Relaxed structures: Mg3La2Pd2

Films of Mg3La2Pd2 with (100) faces were cut to different thicknesses. Each has the bulk's composition, and bare surfaces. Indices refer to the conventional cell of the ordered crystal (C2/m). The in-plane lattice was held at the bulk's, and all atoms relaxed.

Mg3La2Pd2 (C2/m), relaxed in PBEsol:
{"group": "C2/m", "cell": {"a": 10.405, "b": 4.364, "c": 7.739, "beta": 113.12}, "sites": [["La", "4i", 0.1414, 0.5, 0.7807], ["Mg", "2a", 0, 0, 0], ["Mg", "4i", 0.1361, 0, 0.4385], ["Pd", "4i", 0.1429, 0.5, 0.2042]]}

The (100) surface of Mg3La2Pd2 (C2/m), 4.8 Å film, relaxed in r2SCAN:
7
Lattice="4.3904 0 0 0 7.8791 0 0 0 15.7342" pbc="T T F"
La 0 0.154 6.377
Mg 2.195 2.978 6.682
Pd 0 4.544 6.941
Mg 2.195 5.801 7.867
Pd 0 7.057 8.793
Mg 2.195 0.744 9.052
La 0 3.568 9.357

The (100) surface of Mg3La2Pd2 (C2/m), 4.8 Å film, relaxed in PBEsol:
7
Lattice="4.3644 0 0 0 7.7383 0 0 0 15.7342" pbc="T T F"
La 0 0.138 6.472
Mg 2.182 2.93 6.633
Pd 0 4.494 6.843
Mg 2.182 5.697 7.867
Pd 0 6.9 8.891
Mg 2.182 0.725 9.101
La 0 3.517 9.262

The (100) surface of Mg3La2Pd2 (C2/m), 9.6 Å film, relaxed in r2SCAN:
14
Lattice="4.3904 0 0 0 7.8791 0 0 0 20.5206" pbc="T T F"
Mg 2.195 3.175 6.397
La 0 0.067 6.547
Pd 0 4.788 6.771
Mg 2.195 5.823 7.873
Mg 2.195 0.784 9.124
La 0 3.427 9.199
Pd 0 6.901 9.22
Pd 2.195 2.621 11.3
La 2.195 6.096 11.321
Mg 0 0.859 11.396
Mg 0 3.699 12.647
Pd 2.195 4.735 13.749
La 2.195 1.576 13.973
Mg 0 6.348 14.123

The (100) surface of Mg3La2Pd2 (C2/m), 9.6 Å film, relaxed in PBEsol:
14
Lattice="4.3644 0 0 0 7.7383 0 0 0 20.5206" pbc="T T F"
Mg 2.182 3.078 6.432
La 0 0.051 6.585
Pd 0 4.707 6.79
Mg 2.182 5.704 7.905
Mg 2.182 0.78 9.12
La 0 3.365 9.217
Pd 0 6.741 9.239
Pd 2.182 2.611 11.281
La 2.182 5.987 11.304
Mg 0 0.834 11.4
Mg 0 3.649 12.615
Pd 2.182 4.646 13.73
La 2.182 1.563 13.936
Mg 0 6.274 14.089

The (100) surface of Mg3La2Pd2 (C2/m), 14.4 Å film, relaxed in r2SCAN:
21
Lattice="4.3904 0 0 0 7.8791 0 0 0 25.3069" pbc="T T F"
Mg 2.195 3.175 6.363
La 0 0.06 6.518
Pd 0 4.794 6.757
Mg 2.195 5.809 7.858
Mg 2.195 0.768 9.111
La 0 3.401 9.179
Pd 0 6.9 9.171
Mg 0 0.838 11.337
Pd 2.195 2.662 11.255
La 2.195 6.03 11.302
Mg 0 3.722 12.653
La 2.195 1.414 14.005
Mg 0 6.606 13.97
Pd 2.195 4.782 14.052
Pd 0 0.544 16.136
La 0 4.043 16.128
Mg 2.195 6.675 16.196
Mg 2.195 1.635 17.449
Pd 0 2.65 18.55
La 0 7.384 18.789
Mg 2.195 4.269 18.943

The (100) surface of Mg3La2Pd2 (C2/m), 14.4 Å film, relaxed in PBEsol:
21
Lattice="4.3644 0 0 0 7.7383 0 0 0 25.3069" pbc="T T F"
Mg 2.182 3.082 6.426
La 0 0.055 6.589
Pd 0 4.714 6.798
Mg 2.182 5.696 7.912
Mg 2.182 0.768 9.14
La 0 3.345 9.217
Pd 0 6.739 9.224
Pd 2.182 2.65 11.273
La 2.182 5.917 11.307
Mg 0 0.815 11.365
Mg 0 3.655 12.653
Mg 0 6.496 13.942
La 2.182 1.393 14
Pd 2.182 4.661 14.034
Pd 0 0.572 16.083
La 0 3.966 16.089
Mg 2.182 6.543 16.167
Mg 2.182 1.615 17.395
Pd 0 2.597 18.508
La 0 7.256 18.718
Mg 2.182 4.229 18.88
